Relaxed structures: HfSnO4

In HfSnO4, every Sn atom was replaced by V, Zr, Nb or Mo. Each began in the structure of HfSnO4, and the atoms and the lattice relaxed within its symmetry.

HfMoO4 (P4/mmm), spin-polarized, not the ground state, relaxed in PBEsol (VASP):
{"group": "P4/mmm", "cell": {"a": 3.514, "c": 4.955}, "sites": [["Hf", "1a", 0, 0, 0], ["Mo", "1d", 0.5, 0.5, 0.5], ["O", "4i", 0, 0.5, 0.2539]]}

HfVO4 (P-4m2), held on the lattice of HfSnO4, spin-polarized, relaxed in PBEsol (VASP):
{"group": "P-4m2", "cell": {"a": 3.558, "c": 5.299}, "sites": [["Hf", "1a", 0, 0, 0], ["O", "2g", 0, 0.5, 0.18], ["O", "2g", 0, 0.5, 0.6587], ["V", "1c", 0.5, 0.5, 0.5]]}
